Relaxed structures: YRhGa

Films of YRhGa with (010) faces were cut to different thicknesses. Each has the bulk's composition, and bare surfaces. The in-plane lattice was held at the bulk's, and all atoms relaxed.

YRhGa (Pnma), relaxed in r2SCAN:
{"group": "Pnma", "cell": {"a": 6.798, "b": 4.316, "c": 7.701}, "sites": [["Ga", "4c", 0.1557, 0.25, 0.4315], ["Rh", "4c", 0.2282, 0.75, 0.6103], ["Y", "4c", 0.0255, 0.25, 0.8115]]}

YRhGa (Pnma), relaxed in PBEsol:
{"group": "Pnma", "cell": {"a": 6.726, "b": 4.274, "c": 7.672}, "sites": [["Ga", "4c", 0.1554, 0.25, 0.4318], ["Rh", "4c", 0.2296, 0.75, 0.6107], ["Y", "4c", 0.0259, 0.25, 0.8118]]}

The (010) surface of YRhGa (Pnma), 4.3 Å film, relaxed in r2SCAN:
12
Lattice="7.7001 0 0 0 6.797 0 0 0 15.137" pbc="T T F"
Y 6.43 0.222 6.533
Ga 3.365 0.871 6.536
Y 5.12 3.62 6.533
Ga 0.485 4.27 6.536
Rh 1.082 1.797 6.745
Rh 2.768 5.196 6.745
Rh 4.932 1.601 8.392
Rh 6.618 5 8.392
Ga 7.215 2.527 8.601
Y 2.58 3.177 8.604
Ga 4.335 5.926 8.601
Y 1.27 6.575 8.604

The (010) surface of YRhGa (Pnma), 4.3 Å film, relaxed in PBEsol:
12
Lattice="7.6717 0 0 0 6.7259 0 0 0 15.137" pbc="T T F"
Y 6.406 0.233 6.537
Ga 3.344 0.862 6.528
Y 5.101 3.595 6.537
Ga 0.492 4.225 6.528
Rh 1.069 1.769 6.76
Rh 2.767 5.131 6.76
Rh 4.905 1.594 8.377
Rh 6.603 4.957 8.377
Ga 7.18 2.501 8.609
Y 2.57 3.13 8.6
Ga 4.328 5.863 8.609
Y 1.266 6.493 8.6

The (010) surface of YRhGa (Pnma), 6.4 Å film, relaxed in r2SCAN:
18
Lattice="7.7001 0 0 0 6.797 0 0 0 17.274" pbc="T T F"
Ga 3.346 0.947 6.533
Ga 0.504 4.345 6.533
Y 6.414 0.205 6.624
Rh 0.962 1.879 6.607
Y 5.137 3.604 6.624
Rh 2.888 5.277 6.607
Rh 4.841 1.621 8.637
Ga 7.254 2.387 8.637
Y 2.384 3.197 8.637
Rh 6.709 5.019 8.637
Ga 4.296 5.786 8.637
Y 1.466 6.595 8.637
Y 6.414 0.205 10.65
Y 5.137 3.604 10.65
Ga 3.346 0.947 10.741
Rh 0.962 1.879 10.667
Ga 0.504 4.345 10.741
Rh 2.888 5.277 10.667

The (010) surface of YRhGa (Pnma), 6.4 Å film, relaxed in PBEsol:
18
Lattice="7.6717 0 0 0 6.7259 0 0 0 17.274" pbc="T T F"
Ga 3.328 0.944 6.54
Ga 0.508 4.307 6.54
Y 6.382 0.205 6.645
Rh 0.954 1.847 6.624
Y 5.126 3.568 6.645
Rh 2.882 5.21 6.624
Rh 4.813 1.604 8.637
Ga 7.221 2.368 8.637
Y 2.376 3.165 8.637
Rh 6.694 4.966 8.637
Ga 4.286 5.731 8.637
Y 1.46 6.528 8.637
Y 6.382 0.205 10.629
Rh 0.954 1.847 10.65
Y 5.126 3.568 10.629
Rh 2.882 5.21 10.65
Ga 3.328 0.944 10.734
Ga 0.508 4.307 10.734

The (010) surface of YRhGa (Pnma), 8.5 Å film, relaxed in r2SCAN:
24
Lattice="7.7001 0 0 0 6.797 0 0 0 19.4109" pbc="T T F"
Ga 3.242 1.084 6.445
Ga 0.608 4.482 6.445
Y 6.354 0.306 6.603
Rh 0.907 2.009 6.613
Y 5.196 3.704 6.603
Rh 2.943 5.408 6.613
Rh 4.733 1.597 8.5
Rh 6.817 4.996 8.5
Y 2.393 3.274 8.639
Y 1.457 6.673 8.639
Ga 7.222 2.373 8.687
Ga 4.329 5.772 8.687
Ga 3.371 1.025 10.724
Ga 0.479 4.424 10.724
Y 6.243 0.124 10.771
Y 5.308 3.523 10.771
Rh 0.883 1.801 10.911
Rh 2.967 5.2 10.911
Rh 4.757 1.389 12.797
Y 2.504 3.093 12.808
Rh 6.793 4.788 12.797
Y 1.346 6.491 12.808
Ga 7.092 2.315 12.966
Ga 4.458 5.713 12.966

The (010) surface of YRhGa (Pnma), 8.5 Å film, relaxed in PBEsol:
24
Lattice="7.6717 0 0 0 6.7259 0 0 0 19.4109" pbc="T T F"
Ga 3.238 1.046 6.473
Ga 0.598 4.409 6.473
Y 6.328 0.28 6.631
Rh 0.904 1.939 6.64
Y 5.179 3.643 6.631
Rh 2.932 5.302 6.64
Rh 4.716 1.583 8.518
Rh 6.792 4.946 8.518
Y 2.388 3.229 8.643
Y 1.447 6.592 8.643
Ga 7.193 2.347 8.697
Ga 4.315 5.709 8.697
Ga 3.357 1.016 10.714
Ga 0.479 4.379 10.714
Y 6.224 0.134 10.767
Y 5.283 3.497 10.767
Rh 0.88 1.78 10.893
Rh 2.956 5.143 10.893
Rh 4.74 1.424 12.771
Y 2.493 3.083 12.78
Rh 6.768 4.787 12.771
Y 1.343 6.446 12.78
Ga 7.074 2.317 12.938
Ga 4.434 5.68 12.938
